Relaxed structures: SnTe

A uniaxial stress strained SnTe along [110]. Positive strain is tensile. The atoms and the rest of the lattice relaxed, so that the only stress is the imposed one.

SnTe (Fm-3m), +0.8% uniaxial strain along [110], relaxed in r2SCAN (VASP):
{"group": "Immm", "cell": {"a": 4.488, "b": 4.544, "c": 6.375}, "sites": [["Sn", "2a", 0, 0, 0], ["Te", "2c", 0, 0, 0.5]]}

SnTe (Fm-3m), +0.8% uniaxial strain along [110], relaxed in PBEsol (ABINIT):
{"group": "Immm", "cell": {"a": 4.424, "b": 4.482, "c": 6.287}, "sites": [["Sn", "2a", 0, 0, 0], ["Te", "2c", 0, 0, 0.5]]}

SnTe (Fm-3m), +0.8% uniaxial strain along [110], relaxed in vdW-DF-cx (VASP):
{"group": "Immm", "cell": {"a": 4.44, "b": 4.499, "c": 6.313}, "sites": [["Sn", "2a", 0, 0, 0], ["Te", "2c", 0, 0, 0.5]]}

SnTe (Fm-3m), +0.8% uniaxial strain along [110], relaxed in LDA (SIESTA):
{"group": "Immm", "cell": {"a": 4.411, "b": 4.47, "c": 6.271}, "sites": [["Sn", "2a", 0, 0, 0], ["Te", "2c", 0, 0, 0.5]]}

SnTe (Fm-3m), +1.6% uniaxial strain along [110], relaxed in r2SCAN (VASP):
{"group": "Immm", "cell": {"a": 4.46, "b": 4.58, "c": 6.37}, "sites": [["Sn", "2a", 0, 0, 0], ["Te", "2c", 0, 0, 0.5]]}

SnTe (Fm-3m), +1.6% uniaxial strain along [110], relaxed in PBEsol (ABINIT):
{"group": "Immm", "cell": {"a": 4.403, "b": 4.518, "c": 6.287}, "sites": [["Sn", "2a", 0, 0, 0], ["Te", "2c", 0, 0, 0.5]]}

SnTe (Fm-3m), +1.6% uniaxial strain along [110], relaxed in vdW-DF-cx (VASP):
{"group": "Immm", "cell": {"a": 4.417, "b": 4.535, "c": 6.314}, "sites": [["Sn", "2a", 0, 0, 0], ["Te", "2c", 0, 0, 0.5]]}

SnTe (Fm-3m), +1.6% uniaxial strain along [110], relaxed in LDA (SIESTA):
{"group": "Immm", "cell": {"a": 4.388, "b": 4.506, "c": 6.272}, "sites": [["Sn", "2a", 0, 0, 0], ["Te", "2c", 0, 0, 0.5]]}

SnTe (Fm-3m), +2.4% uniaxial strain along [110], relaxed in r2SCAN (VASP):
{"group": "Immm", "cell": {"a": 4.439, "b": 4.616, "c": 6.368}, "sites": [["Sn", "2a", 0, 0, 0], ["Te", "2c", 0, 0, 0.5]]}

SnTe (Fm-3m), +2.4% uniaxial strain along [110], relaxed in PBEsol (ABINIT):
{"group": "Immm", "cell": {"a": 4.381, "b": 4.553, "c": 6.287}, "sites": [["Sn", "2a", 0, 0, 0], ["Te", "2c", 0, 0, 0.5]]}

SnTe (Fm-3m), +2.4% uniaxial strain along [110], relaxed in vdW-DF-cx (VASP):
{"group": "Immm", "cell": {"a": 4.395, "b": 4.57, "c": 6.313}, "sites": [["Sn", "2a", 0, 0, 0], ["Te", "2c", 0, 0, 0.5]]}

SnTe (Fm-3m), +2.4% uniaxial strain along [110], relaxed in LDA (SIESTA):
{"group": "Immm", "cell": {"a": 4.368, "b": 4.541, "c": 6.271}, "sites": [["Sn", "2a", 0, 0, 0], ["Te", "2c", 0, 0, 0.5]]}

SnTe (Fm-3m), +2.4% uniaxial strain along [110], other dimensions held, relaxed in r2SCAN (VASP):
{"group": "Immm", "cell": {"a": 4.508, "b": 4.616, "c": 6.375}, "sites": [["Sn", "2a", 0, 0, 0], ["Te", "2c", 0, 0, 0.5]]}

SnTe (Fm-3m), +2.4% uniaxial strain along [110], other dimensions held, relaxed in PBEsol (ABINIT):
{"group": "Immm", "cell": {"a": 4.446, "b": 4.553, "c": 6.288}, "sites": [["Sn", "2a", 0, 0, 0], ["Te", "2c", 0, 0, 0.5]]}

SnTe (Fm-3m), +2.4% uniaxial strain along [110], other dimensions held, relaxed in vdW-DF-cx (VASP):
{"group": "Immm", "cell": {"a": 4.463, "b": 4.57, "c": 6.312}, "sites": [["Sn", "2a", 0, 0, 0], ["Te", "2c", 0, 0, 0.5]]}

SnTe (Fm-3m), +2.4% uniaxial strain along [110], other dimensions held, relaxed in LDA (SIESTA):
{"group": "Immm", "cell": {"a": 4.435, "b": 4.541, "c": 6.272}, "sites": [["Sn", "2a", 0, 0, 0], ["Te", "2c", 0, 0, 0.5]]}
